Relaxed structures: BiFeO3

In BiFeO3, one Fe atom in 6 was replaced by Mn, Co or Ni. All runs used one cell of 30 atoms, in which the atoms and the lattice relaxed.

Ni substituting for Fe in BiFeO3 (R3c), 1 in 6, spin-polarized, relaxed in r2SCAN (VASP):
30
Lattice="2.7784 4.8124 0 5.5568 0 0 0 0 -13.7685" pbc="T T T"
O 4.425 2.126 -13.129
O 7.06 2.77 -13.129
O 5.185 4.729 -13.129
Fe 2.778 1.604 -12.237
Bi 5.557 3.208 -11.461
O 3.907 0.517 -10.814
O 1.273 1.171 -10.814
O 3.156 3.125 -10.814
Fe 0 0 -9.927
Bi 2.778 1.604 -9.146
O 5.178 1.52 -8.507
O 7.208 3.724 -8.507
O 4.284 4.38 -8.507
Fe 5.557 3.208 -7.629
Bi 0 0 -6.827
O 6.692 2.108 -6.209
O 4.036 2.775 -6.209
O 5.942 4.742 -6.209
Fe 2.778 1.604 -5.318
Bi 5.557 3.208 -4.503
O 1.708 0.467 -3.954
O 4.298 1.245 -3.954
O 2.329 3.1 -3.954
Ni 0 0 -3.038
Bi 2.778 1.604 -2.261
O 5.933 1.531 -1.672
O 3.917 3.721 -1.672
O 6.821 4.372 -1.672
Fe 5.557 3.208 -0.775
Bi 0 0 -0.023
